Relaxed structures: TiMo2RuN2

The amount of W in TiMo2RuN2 was varied, by putting it in place of one Mo atom (site 2 of 2) in cells of 30 and 12 atoms. In each cell the atoms and the lattice relaxed.

W substituting for Mo (site 2 of 2) in TiMo2RuN2 (Imm2), 10% W, relaxed in PBEsol (VASP):
30
Lattice="-2.0897 -6.2677 3.969 2.0897 6.2677 3.969 -6.2694 2.0893 -3.969" pbc="T T T"
N -6.263 2.09 -3.942
N -4.18 2.089 -2.033
Mo -6.269 0.002 -0.162
Mo -2.086 -0.001 -0.159
N -4.176 -0.001 0.03
N -4.183 4.179 0.03
Ru -4.178 -2.085 0.075
Ru -4.18 2.089 0.063
Ru -4.181 6.264 0.075
N -6.27 0 1.942
N -2.088 -0.001 1.947
N -2.089 4.178 1.942
Ti -6.268 -2.083 1.988
Ti -2.09 -2.089 1.987
Ti -6.269 2.087 1.976
Ti -2.09 2.091 1.976
Ti -2.091 6.262 1.988
Mo -4.174 -4.183 2.087
Mo -4.179 0.014 2.084
Mo -0.005 0.005 2.087
Mo -4.18 4.164 2.084
Mo 0 4.178 2.085
Mo -4.18 -2.091 3.807
W -4.18 2.089 3.806
Mo -0.004 2.09 3.81
Ru -2.087 -4.174 4.048
N -2.09 -2.089 4
Ru -2.093 -0.004 4.048
N -2.097 2.088 3.996
N -0.002 2.09 5.916

W substituting for Mo (site 2 of 2) in TiMo2RuN2 (Imm2), 25% W, relaxed in PBEsol (VASP):
12
Lattice="-2.089 2.0921 3.9674 2.089 -2.0921 3.9674 4.1793 4.1855 0" pbc="T T T"
N 0.005 0 0.029
Ti 2.094 2.096 1.978
Mo -0.005 0.015 2.089
W 0 2.092 3.805
Mo 4.179 2.093 3.809
Ru 2.089 0 4.035
N 2.085 2.093 3.997
Ru 2.09 4.185 4.049
N 0 2.092 5.903
N 4.179 2.093 5.913
Ti 4.175 4.182 5.946
Mo 2.095 2.078 6.056

W substituting for Mo (site 2 of 2) in TiMo2RuN2 (Imm2), 25% W, relaxed in r2SCAN (VASP):
12
Lattice="-2.1057 2.1132 3.9754 2.1057 -2.1132 3.9754 4.2117 4.2266 0" pbc="T T T"
N 0.009 0 0.036
Ti 2.11 2.118 1.976
Mo -0.005 0.019 2.116
W 0 2.113 3.784
Mo 4.212 2.113 3.78
N 2.097 2.113 4.011
Ru 2.106 0 4.061
Ru 2.106 4.227 4.079
N 0 2.113 5.904
N 4.212 2.113 5.916
Ti 4.208 4.222 5.951
Mo 2.11 2.094 6.091
